Relaxed structures: Na2ScInCl6

A uniaxial stress strained Na2ScInCl6 along [1-100]. Positive strain is tensile. Indices refer to the conventional cell of the ordered crystal (R3). The atoms and the rest of the lattice relaxed, so that the only stress is the imposed one.

Na2ScInCl6 (R3), relaxed in PBEsol (VASP):
{"group": "R3", "cell": {"a": 7.087, "c": 36.442}, "sites": [["Cl", "9b", 0.0136, 0.7151, 0.1245], ["Cl", "9b", 0.0152, 0.2833, 0.7006], ["Cl", "9b", 0.0203, 0.6337, 0.2883], ["Cl", "9b", 0.0869, 0.369, 0.8707], ["In", "3a", 0, 0, 0.4052], ["In", "3a", 0, 0, 0.5128], ["Na", "3a", 0, 0, 0.0037], ["Na", "3a", 0, 0, 0.2614], ["Na", "3a", 0, 0, 0.7605], ["Na", "3a", 0, 0, 0.9069], ["Sc", "3a", 0, 0, 0.1614], ["Sc", "3a", 0, 0, 0.658]]}

Na2ScInCl6 (R3), +0.75% uniaxial strain along [1-100], relaxed in PBEsol (VASP):
20
Lattice="0.0003 7.0607 -0.0052 -6.1826 -3.5306 0.0004 -4.1173 -0.0091 12.1151" pbc="T T T"
Sc -2.06 3.523 0.314
Cl -6.514 -1.225 1.64
Cl -3.986 2.656 1.637
Cl -1.852 5.624 1.637
Na -4.118 -0.012 2.608
Na -6.194 3.532 3.388
Cl -2.294 0.685 4.697
Cl -5.638 1.222 4.691
Cl -4.432 5.123 4.7
In -2.049 3.535 5.584
Sc -4.125 -0.002 6.252
Cl -5.964 -0.95 7.594
Cl -4.036 2.075 7.58
Cl -8.554 2.434 7.596
Na -6.181 3.523 8.697
In -8.247 -0.003 9.505
Cl -6.08 1.56 10.879
Cl -7.918 4.41 10.877
Cl -4.53 4.569 10.874
Na -4.102 -0.009 11.976

Na2ScInCl6 (R3), +1.5% uniaxial strain along [1-100], relaxed in PBEsol (VASP):
20
Lattice="-0.0003 7.033 -0.0114 -6.2283 -3.5163 0.0012 -4.1434 -0.0194 12.0855" pbc="T T T"
Sc -2.074 3.501 0.311
Cl -6.562 -1.226 1.636
Cl -4.005 2.64 1.63
Cl -1.86 5.6 1.633
Na -4.143 -0.027 2.593
Na -6.251 3.52 3.384
Cl -2.321 0.679 4.684
Cl -5.673 1.208 4.668
Cl -4.459 5.085 4.688
In -2.054 3.527 5.565
Sc -4.159 -0.002 6.237
Cl -4.067 2.084 7.55
Cl -6.005 -0.938 7.579
Cl -8.631 2.433 7.584
Na -6.228 3.502 8.667
In -8.315 -0.006 9.482
Cl -6.118 1.529 10.848
Cl -7.961 4.382 10.848
Cl -4.567 4.534 10.84
Na -4.115 -0.019 11.942

Na2ScInCl6 (R3), +2.25% uniaxial strain along [1-100], relaxed in PBEsol (VASP):
20
Lattice="-0.0017 7.0058 -0.0173 -6.2736 -3.5014 0.0023 -4.1708 -0.0286 12.0587" pbc="T T T"
Sc -2.088 3.478 0.309
Cl -6.61 -1.227 1.632
Cl -4.023 2.623 1.622
Cl -1.868 5.575 1.629
Na -4.168 -0.043 2.579
Na -6.309 3.509 3.382
Cl -5.711 1.192 4.646
Cl -2.351 0.677 4.671
Cl -4.484 5.049 4.677
In -2.061 3.522 5.553
Sc -4.194 -0.002 6.223
Cl -4.102 2.093 7.521
Cl -6.044 -0.927 7.565
Cl -8.709 2.438 7.575
Na -6.275 3.483 8.642
In -8.382 -0.009 9.46
Cl -6.159 1.499 10.819
Cl -8.004 4.356 10.822
Cl -4.604 4.499 10.809
Na -4.129 -0.029 11.909

Na2ScInCl6 (R3), +2.25% uniaxial strain along [1-100], other dimensions held, relaxed in PBEsol (VASP):
20
Lattice="0 7.0857 0 -6.2745 -3.5428 0 -4.183 0 12.1508" pbc="T T T"
Sc -2.09 3.53 0.323
Cl -6.621 -1.234 1.639
Cl -4.028 2.671 1.637
Cl -1.873 5.635 1.642
Na -4.177 -0.019 2.612
Na -6.303 3.556 3.433
Cl -2.358 0.704 4.709
Cl -5.723 1.21 4.699
Cl -4.482 5.14 4.725
In -2.076 3.559 5.623
Sc -4.194 0.006 6.267
Cl -6.041 -0.934 7.613
Cl -4.101 2.091 7.59
Cl -8.704 2.465 7.621
Na -6.274 3.541 8.729
In -8.38 0.009 9.533
Cl -6.19 1.571 10.92
Cl -8.014 4.443 10.919
Cl -4.605 4.571 10.916
Na -4.156 0.001 11.992
